Relaxed structures: NaNO3

The amount of Cl in NaNO3 was varied, by putting it in place of one O atom in cells of 40 and 10 atoms. In each cell the atoms and the lattice relaxed.

Cl substituting for O in NaNO3 (R-3c), 4.17% Cl, spin-polarized, relaxed in PBEsol (VASP):
40
Lattice="5.1503 -5.6142 3.1159 -5.2283 -5.7387 3.0209 -0.1243 -5.53 -5.8649" pbc="T T T"
O 0.13 -7.055 -4.401
Na 2.342 -8.233 -4.148
N -0.436 -6.704 -3.363
O -1.61 -6.94 -3.079
O 1.903 -10.038 -2.402
O -3.357 -9.851 -2.449
Cl 0.935 -7.17 -1.639
N -2.723 -9.843 -1.357
O -1.461 -9.824 -1.36
N 2.508 -9.93 -1.304
O 3.767 -9.78 -1.297
Na -2.651 -5.652 -1.342
O -0.666 -4.206 -1.007
O 0.497 -12.68 -0.906
O -3.35 -9.855 -0.262
O 1.875 -9.964 -0.215
N -0.063 -4.215 0.1
O 1.191 -4.091 0.143
N -0.111 -12.633 0.198
O -1.37 -12.546 0.219
Na 5.075 -8.373 0.18
Na -0.084 -8.594 0.253
O -1.976 -7.121 0.51
O 3.213 -6.871 0.6
O -0.72 -4.346 1.172
O 0.536 -12.673 1.283
O -3.91 -7.084 1.524
N -2.65 -7.111 1.58
Na -2.567 -11.044 1.738
O 1.331 -7.156 1.69
N 2.587 -7.044 1.684
O -0.656 -9.842 2.064
O -2.062 -7.127 2.696
O 3.232 -7.107 2.767
Na -0.04 -5.728 3.073
N -0.095 -9.859 3.191
O 1.158 -9.968 3.266
O -0.787 -9.782 4.239
Na 2.483 -8.58 4.578
Na -0.08 -11.213 5.939

Cl substituting for O in NaNO3 (R-3c), 16.7% Cl, spin-polarized, relaxed in PBEsol (VASP):
10
Lattice="-2.8837 0 -4.9946 5.1654 0.0972 0.3475 0.0858 -6.3859 3.2802" pbc="T T T"
O 2.732 -2.3 -2.434
Na -2.744 -5.919 -1.897
O 1.434 -0.747 -1.684
N 2.372 -1.524 -1.559
O -0.775 -4.765 -1.143
N -0.144 -4.765 -0.051
O 1.096 -4.538 -0.041
Cl 3.643 -1.524 0.643
O -0.755 -4.992 1.028
Na 2.441 -3.611 1.769
